Relaxed structures: VPt3Se4Te4

In VPt3Se4Te4, the spins of the V atoms were started parallel, alternating in sign from one plane of V to the next, or absent. The atoms, the lattice and the sizes of the moments relaxed in each state.

VPt3Se4Te4 (P3m1), spins ferromagnetic, unstable to distortion according to a learned potential, relaxed in rVV10:
{"group": "P3m1", "cell": {"a": 3.911, "c": 21.972}, "sites": [["Pt", "1a", 0, 0, 0.2567], ["Pt", "1a", 0, 0, 0.5009], ["Pt", "1a", 0, 0, 0.7449], ["Se", "1b", "1/3", "2/3", 0.3145], ["Se", "1b", "1/3", "2/3", 0.5612], ["Se", "1b", "1/3", "2/3", 0.8053], ["Se", "1c", "2/3", "1/3", 0.1981], ["Te", "1b", "1/3", "2/3", 0.0744], ["Te", "1c", "2/3", "1/3", 0.4345], ["Te", "1c", "2/3", "1/3", 0.6791], ["Te", "1c", "2/3", "1/3", 0.9289], ["V", "1a", 0, 0, 0.0017]]}

VPt3Se4Te4 (P3m1), spins alternating (0001) planes, relaxed in r2SCAN+D3(BJ):
{"group": "P3m1", "cell": {"a": 3.832, "c": 43.307}, "sites": [["Pt", "1a", 0, 0, 0.1283], ["Pt", "1a", 0, 0, 0.2504], ["Pt", "1a", 0, 0, 0.3723], ["Pt", "1a", 0, 0, 0.6284], ["Pt", "1a", 0, 0, 0.7505], ["Pt", "1a", 0, 0, 0.8722], ["Se", "1b", "1/3", "2/3", 0.1569], ["Se", "1b", "1/3", "2/3", 0.2803], ["Se", "1b", "1/3", "2/3", 0.4023], ["Se", "1b", "1/3", "2/3", 0.657], ["Se", "1b", "1/3", "2/3", 0.7803], ["Se", "1b", "1/3", "2/3", 0.9023], ["Se", "1c", "2/3", "1/3", 0.0993], ["Se", "1c", "2/3", "1/3", 0.5994], ["Te", "1b", "1/3", "2/3", 0.0376], ["Te", "1b", "1/3", "2/3", 0.5376], ["Te", "1c", "2/3", "1/3", 0.2175], ["Te", "1c", "2/3", "1/3", 0.3397], ["Te", "1c", "2/3", "1/3", 0.4643], ["Te", "1c", "2/3", "1/3", 0.7176], ["Te", "1c", "2/3", "1/3", 0.8397], ["Te", "1c", "2/3", "1/3", 0.9642], ["V", "1a", 0, 0, 0.0009], ["V", "1a", 0, 0, 0.501]]}

VPt3Se4Te4 (P3m1), spins alternating (0001) planes, relaxed in rVV10:
{"group": "P3m1", "cell": {"a": 3.912, "c": 43.914}, "sites": [["Pt", "1a", 0, 0, 0.1283], ["Pt", "1a", 0, 0, 0.2504], ["Pt", "1a", 0, 0, 0.3724], ["Pt", "1a", 0, 0, 0.6284], ["Pt", "1a", 0, 0, 0.7505], ["Pt", "1a", 0, 0, 0.8724], ["Se", "1b", "1/3", "2/3", 0.1573], ["Se", "1b", "1/3", "2/3", 0.2806], ["Se", "1b", "1/3", "2/3", 0.4027], ["Se", "1b", "1/3", "2/3", 0.6573], ["Se", "1b", "1/3", "2/3", 0.7806], ["Se", "1b", "1/3", "2/3", 0.9026], ["Se", "1c", "2/3", "1/3", 0.099], ["Se", "1c", "2/3", "1/3", 0.5991], ["Te", "1b", "1/3", "2/3", 0.0372], ["Te", "1b", "1/3", "2/3", 0.5373], ["Te", "1c", "2/3", "1/3", 0.2172], ["Te", "1c", "2/3", "1/3", 0.3395], ["Te", "1c", "2/3", "1/3", 0.4645], ["Te", "1c", "2/3", "1/3", 0.7172], ["Te", "1c", "2/3", "1/3", 0.8395], ["Te", "1c", "2/3", "1/3", 0.9644], ["V", "1a", 0, 0, 0.0008], ["V", "1a", 0, 0, 0.5009]]}

VPt3Se4Te4 (started in P3m1), spins alternating (10-10) planes, relaxed in r2SCAN+D3(BJ):
{"group": "Cm", "cell": {"a": 6.654, "b": 3.812, "c": 21.738, "beta": 90.21}, "sites": [["Pt", "2a", 0.0002, 0, 0.5009], ["Pt", "2a", 0.0012, 0, 0.2564], ["Pt", "2a", 0.4987, 0.5, 0.745], ["Se", "2a", 0.1675, 0.5, 0.1984], ["Se", "2a", 0.3322, 0, 0.8049], ["Se", "2a", 0.3335, 0, 0.5605], ["Se", "2a", 0.3347, 0, 0.3133], ["Te", "2a", 0.1628, 0.5, 0.9279], ["Te", "2a", 0.1654, 0.5, 0.68], ["Te", "2a", 0.167, 0.5, 0.4353], ["Te", "2a", 0.3367, 0, 0.0757], ["V", "2a", 0.0001, 0, 0.0018]]}

VPt3Se4Te4 (started in P3m1), spins alternating (10-10) planes, relaxed in rVV10:
{"group": "Cm", "cell": {"a": 6.782, "b": 3.898, "c": 21.983, "beta": 90.03}, "sites": [["Pt", "2a", 0.001, 0, 0.2566], ["Pt", "2a", 0.4986, 0.5, 0.745], ["Pt", "2a", 0.4999, 0.5, 0.5009], ["Se", "2a", 0.1678, 0.5, 0.1979], ["Se", "2a", 0.3317, 0, 0.8055], ["Se", "2a", 0.3329, 0, 0.5612], ["Se", "2a", 0.3341, 0, 0.3145], ["Te", "2a", 0.1647, 0.5, 0.9283], ["Te", "2a", 0.1657, 0.5, 0.679], ["Te", "2a", 0.167, 0.5, 0.4344], ["Te", "2a", 0.3359, 0, 0.0751], ["V", "2a", 0.0006, 0, 0.0016]]}

VPt3Se4Te4 (P3m1), no spin, relaxed in r2SCAN+D3(BJ) (doubtful):
{"group": "P3m1", "cell": {"a": 3.796, "c": 22.204}, "sites": [["Pt", "1a", 0, 0, 0.2555], ["Pt", "1a", 0, 0, 0.5019], ["Pt", "1a", 0, 0, 0.7455], ["Se", "1b", "1/3", "2/3", 0.3123], ["Se", "1b", "1/3", "2/3", 0.5609], ["Se", "1b", "1/3", "2/3", 0.8046], ["Se", "1c", "2/3", "1/3", 0.1983], ["Te", "1b", "1/3", "2/3", 0.0733], ["Te", "1c", "2/3", "1/3", 0.4367], ["Te", "1c", "2/3", "1/3", 0.6808], ["Te", "1c", "2/3", "1/3", 0.929], ["V", "1a", 0, 0, 0.0011]]}

VPt3Se4Te4 (P3m1), no spin, relaxed in rVV10:
{"group": "P3m1", "cell": {"a": 3.885, "c": 22.212}, "sites": [["Pt", "1a", 0, 0, 0.2566], ["Pt", "1a", 0, 0, 0.5013], ["Pt", "1a", 0, 0, 0.7449], ["Se", "1b", "1/3", "2/3", 0.3145], ["Se", "1b", "1/3", "2/3", 0.5614], ["Se", "1b", "1/3", "2/3", 0.8052], ["Se", "1c", "2/3", "1/3", 0.1982], ["Te", "1b", "1/3", "2/3", 0.0743], ["Te", "1c", "2/3", "1/3", 0.4348], ["Te", "1c", "2/3", "1/3", 0.679], ["Te", "1c", "2/3", "1/3", 0.9286], ["V", "1a", 0, 0, 0.0014]]}
